Relaxed structures: Pt4Ni3Ga

Films of Pt4Ni3Ga with (100) faces were cut to different thicknesses. Each has the bulk's composition, and bare surfaces. Indices refer to the conventional cell of the ordered crystal (I4/mmm). On the tetragonal axes of the simpler crystal in which Ni and Ga aren't told apart, (100) is of the type {110}. The in-plane lattice was held at the bulk's, and all atoms relaxed.

Pt4Ni3Ga (I4/mmm), spin-polarized, relaxed in r2SCAN (doubtful):
{"group": "I4/mmm", "cell": {"a": 3.88, "c": 14.28}, "sites": [["Ga", "2b", 0, 0, 0.5], ["Ni", "2a", 0, 0, 0], ["Ni", "4e", 0, 0, 0.2492], ["Pt", "8g", 0, 0.5, 0.1264]]}

The (100) surface of Pt4Ni3Ga (I4/mmm), 3.8 Å film, spin-polarized, relaxed in PBEsol:
16
Lattice="14.2757 0 0 0 3.8436 0 0 0 14.9217" pbc="T T F"
Ga 0 1.922 6.322
Pt 1.691 0 6.535
Pt 5.433 0 6.542
Pt 8.843 0 6.542
Pt 12.585 0 6.535
Ni 7.138 1.922 6.47
Ni 3.574 1.922 6.694
Ni 10.702 1.922 6.694
Ni 3.564 0 8.227
Ni 10.712 0 8.227
Pt 1.705 1.922 8.38
Pt 5.447 1.922 8.387
Pt 8.829 1.922 8.387
Pt 12.571 1.922 8.38
Ni 0 0 8.452
Ga 7.138 0 8.6

The (100) surface of Pt4Ni3Ga (I4/mmm), 3.8 Å film, spin-polarized, relaxed in r2SCAN:
16
Lattice="14.2804 0 0 0 3.88 0 0 0 14.9217" pbc="T T F"
Ga 0 1.94 6.178
Pt 1.6 0 6.469
Pt 12.68 0 6.469
Ni 7.14 1.94 6.462
Pt 5.429 0 6.592
Pt 8.852 0 6.592
Ni 3.664 1.94 6.725
Ni 10.616 1.94 6.725
Ni 3.476 0 8.197
Ni 10.804 0 8.197
Pt 1.711 1.94 8.33
Pt 12.569 1.94 8.33
Ni 0 0 8.46
Pt 5.54 1.94 8.453
Pt 8.741 1.94 8.453
Ga 7.14 0 8.744

The (100) surface of Pt4Ni3Ga (I4/mmm), 5.8 Å film, spin-polarized, relaxed in PBEsol:
24
Lattice="14.2757 0 0 0 3.8436 0 0 0 16.8435" pbc="T T F"
Ga 0 1.922 6.318
Pt 1.737 0 6.549
Pt 12.539 0 6.549
Pt 5.34 0 6.574
Pt 8.936 0 6.574
Ni 3.544 1.922 6.625
Ni 7.138 1.922 6.592
Ni 10.732 1.922 6.625
Ni 0 0 8.422
Ni 3.52 0 8.422
Ga 7.138 0 8.422
Ni 10.756 0 8.422
Pt 1.734 1.922 8.422
Pt 5.313 1.922 8.422
Pt 8.963 1.922 8.422
Pt 12.542 1.922 8.422
Ni 3.544 1.922 10.219
Ni 10.732 1.922 10.219
Pt 1.737 0 10.294
Pt 5.34 0 10.269
Pt 8.936 0 10.269
Pt 12.539 0 10.294
Ni 7.138 1.922 10.251
Ga 0 1.922 10.526

The (100) surface of Pt4Ni3Ga (I4/mmm), 5.8 Å film, spin-polarized, relaxed in r2SCAN (doubtful):
24
Lattice="14.2804 0 0 0 3.88 0 0 0 16.8435" pbc="T T F"
Ga 0 1.94 6.273
Pt 1.68 0 6.511
Pt 12.601 0 6.511
Pt 5.342 0 6.56
Pt 8.938 0 6.56
Ni 3.549 1.94 6.57
Ni 7.14 1.94 6.552
Ni 10.731 1.94 6.57
Ni 0 0 8.422
Ni 3.523 0 8.422
Ga 7.14 0 8.422
Ni 10.758 0 8.422
Pt 1.731 1.94 8.422
Pt 5.303 1.94 8.422
Pt 8.978 1.94 8.422
Pt 12.549 1.94 8.422
Pt 1.68 0 10.333
Pt 5.342 0 10.283
Pt 8.938 0 10.283
Pt 12.601 0 10.333
Ni 3.549 1.94 10.274
Ni 7.14 1.94 10.292
Ni 10.731 1.94 10.274
Ga 0 1.94 10.57

The (100) surface of Pt4Ni3Ga (I4/mmm), 7.7 Å film, spin-polarized, relaxed in PBEsol:
32
Lattice="14.2757 0 0 0 3.8436 0 0 0 18.7652" pbc="T T F"
Ga 0 1.922 6.366
Pt 5.314 0 6.532
Pt 8.962 0 6.532
Pt 1.707 0 6.587
Pt 12.569 0 6.587
Ni 3.518 1.922 6.621
Ni 7.138 1.922 6.555
Ni 10.758 1.922 6.621
Ga 7.138 0 8.331
Ni 3.533 0 8.393
Ni 10.742 0 8.393
Pt 5.31 1.922 8.4
Pt 8.966 1.922 8.4
Ni 0 0 8.525
Pt 1.766 1.922 8.472
Pt 12.51 1.922 8.472
Ni 7.138 1.922 10.241
Pt 5.372 0 10.293
Pt 8.904 0 10.293
Pt 1.828 0 10.366
Pt 12.448 0 10.366
Ga 0 1.922 10.434
Ni 3.604 1.922 10.372
Ni 10.671 1.922 10.372
Ni 3.62 0 12.144
Ni 10.656 0 12.144
Ni 0 0 12.211
Pt 1.824 1.922 12.233
Pt 5.431 1.922 12.178
Pt 8.845 1.922 12.178
Pt 12.452 1.922 12.233
Ga 7.138 0 12.4

The (100) surface of Pt4Ni3Ga (I4/mmm), 7.7 Å film, spin-polarized, relaxed in r2SCAN (doubtful):
32
Lattice="14.2804 0 0 0 3.88 0 0 0 18.7652" pbc="T T F"
Ga 0 1.94 6.274
Pt 1.648 0 6.527
Pt 5.402 0 6.518
Pt 8.878 0 6.518
Pt 12.632 0 6.527
Ni 3.523 1.94 6.527
Ni 7.14 1.94 6.527
Ni 10.757 1.94 6.527
Ni 3.531 0 8.309
Ni 10.749 0 8.309
Ga 7.14 0 8.406
Pt 1.818 1.94 8.438
Pt 5.312 1.94 8.41
Pt 8.969 1.94 8.41
Pt 12.463 1.94 8.438
Ni 0 0 8.503
Pt 5.323 0 10.327
Pt 8.958 0 10.327
Ni 7.14 1.94 10.263
Pt 1.828 0 10.355
Pt 12.452 0 10.355
Ga 0 1.94 10.359
Ni 3.609 1.94 10.456
Ni 10.671 1.94 10.456
Ni 0 0 12.238
Ni 3.617 0 12.238
Ni 10.663 0 12.238
Pt 1.738 1.94 12.247
Pt 5.492 1.94 12.239
Pt 8.788 1.94 12.239
Pt 12.542 1.94 12.247
Ga 7.14 0 12.491

The (100) surface of Pt4Ni3Ga (I4/mmm), 9.6 Å film, spin-polarized, relaxed in PBEsol:
40
Lattice="14.2757 0 0 0 3.8436 0 0 0 20.687" pbc="T T F"
Ga 0 1.922 6.352
Pt 1.731 0 6.551
Pt 5.349 0 6.56
Pt 8.927 0 6.56
Pt 12.544 0 6.551
Ni 3.563 1.922 6.624
Ni 7.138 1.922 6.597
Ni 10.713 1.922 6.624
Ni 3.544 0 8.391
Ga 7.138 0 8.41
Ni 10.732 0 8.391
Pt 1.775 1.922 8.432
Pt 5.324 1.922 8.441
Pt 8.952 1.922 8.441
Pt 12.501 1.922 8.432
Ni 0 0 8.462
Pt 1.816 0 10.343
Pt 5.327 0 10.343
Pt 8.949 0 10.343
Pt 12.46 0 10.343
Ga 0 1.922 10.343
Ni 3.577 1.922 10.343
Ni 7.138 1.922 10.343
Ni 10.699 1.922 10.343
Ni 0 0 12.225
Pt 5.324 1.922 12.246
Pt 8.952 1.922 12.246
Ni 3.544 0 12.296
Ga 7.138 0 12.277
Ni 10.732 0 12.296
Pt 1.775 1.922 12.255
Pt 12.501 1.922 12.255
Pt 1.731 0 14.136
Pt 5.349 0 14.127
Pt 8.927 0 14.127
Pt 12.544 0 14.136
Ni 3.563 1.922 14.063
Ni 7.138 1.922 14.09
Ni 10.713 1.922 14.063
Ga 0 1.922 14.335

The (100) surface of Pt4Ni3Ga (I4/mmm), 9.6 Å film, spin-polarized, relaxed in r2SCAN (doubtful):
40
Lattice="14.2804 0 0 0 3.88 0 0 0 20.687" pbc="T T F"
Ga 0 1.94 6.202
Pt 1.608 0 6.492
Pt 5.439 0 6.527
Pt 8.841 0 6.527
Pt 12.673 0 6.492
Ni 7.14 1.94 6.492
Ni 3.57 1.94 6.578
Ni 10.71 1.94 6.578
Ni 3.545 0 8.243
Ni 10.736 0 8.243
Pt 1.77 1.94 8.422
Pt 5.316 1.94 8.41
Pt 8.964 1.94 8.41
Pt 12.51 1.94 8.422
Ni 0 0 8.478
Ga 7.14 0 8.486
Pt 1.864 0 10.343
Pt 5.289 0 10.343
Pt 8.992 0 10.343
Pt 12.417 0 10.343
Ga 0 1.94 10.343
Ni 3.564 1.94 10.343
Ni 7.14 1.94 10.343
Ni 10.716 1.94 10.343
Ni 0 0 12.209
Ga 7.14 0 12.201
Pt 1.77 1.94 12.265
Pt 5.316 1.94 12.277
Pt 8.964 1.94 12.277
Pt 12.51 1.94 12.265
Ni 3.545 0 12.444
Ni 10.736 0 12.444
Ni 3.57 1.94 14.109
Ni 10.71 1.94 14.109
Pt 1.608 0 14.195
Pt 5.439 0 14.16
Pt 8.841 0 14.16
Pt 12.673 0 14.195
Ni 7.14 1.94 14.195
Ga 0 1.94 14.485
